Computed properties of Ni9Al2Ge (P4/mmm)

The starting structure is that of Ni3Al (Pm-3m), with 1/3 of the Al replaced by Ge in one ordered arrangement.

Our DFT code relaxed the cell in PBEsol, with our DFT code's soft PAW datasets, plane waves to 420 eV, Gaussian smearing of 0.1 eV. That geometry also served for r2SCAN (our DFT code). A copy was also relaxed with the machine-learned potential SevenNet-l3i5.

Computing times, on virtual CPUs of a shared Intel Xeon (Granite Rapids) server
Method | k-points | One run
PBEsol (our DFT code) | 9×9×3 | 2 min on 2 CPUs
PBE (VASP) | 9×9×3 | not given
r2SCAN (our DFT code) | 9×9×3 | 5.2 min on 1 CPU
SevenNet-l3i5 | n/a | under 1 s on 1 CPU
One run is the wall time to compute the 12-atom cell from scratch, at fixed geometry with those k-points, plus any analysis of its bands, orbitals and charges, which differs between methods.

The density of states is a broadened average over interpolated bands, and can be 20% or more from the value at the Fermi level itself. The orbitals' densities at the program's own Fermi level add up to more than the PBEsol density of states. Two such values in three are over 10% too low, and some by half. The spins were started parallel, and another order may lie lower. The k-mesh alone can make changes of about 3% in the density of states, so its trend here is hardly resolved.

data_Ni9Al2Ge
_symmetry_space_group_name_H-M 'P4/mmm'
_symmetry_Int_Tables_number 123
_cell_length_a 3.52
_cell_length_b 3.52
_cell_length_c 10.572
_cell_angle_alpha 90
_cell_angle_beta 90
_cell_angle_gamma 90
loop_
_atom_site_label
_atom_site_fract_x
_atom_site_fract_y
_atom_site_fract_z
Al1 0 0 0.1658
Ni1 0 0.5 0
Ni2 0.5 0.5 0.1676
Ni3 0 0.5 0.3338
Ni4 0.5 0.5 0.5
Ge1 0 0 0.5

Property | PBEsol | SevenNet-l3i5 | r2SCAN
Formation energy (eV/atom) | −0.410 | −0.405 | n/a
Spin moment per atom (μB) | 0.13 | n/a | 0.18
Volume per atom (Å³) | 10.92 | 11.29 | n/a
Bulk modulus (GPa) | n/a | 195 | n/a
Density of states within 0.4 eV of E_F (states/eV per atom) | 0.77 | n/a | 0.59
Highest phonon at Γ (cm⁻¹) | 341 | 313 | n/a

It has no band gap in PBEsol, and the states at the Fermi level are mainly Ni d. In VASP, PBEsol converged to another spin state.

At 0 K, PBEsol finds no imaginary vibration at the zone centre.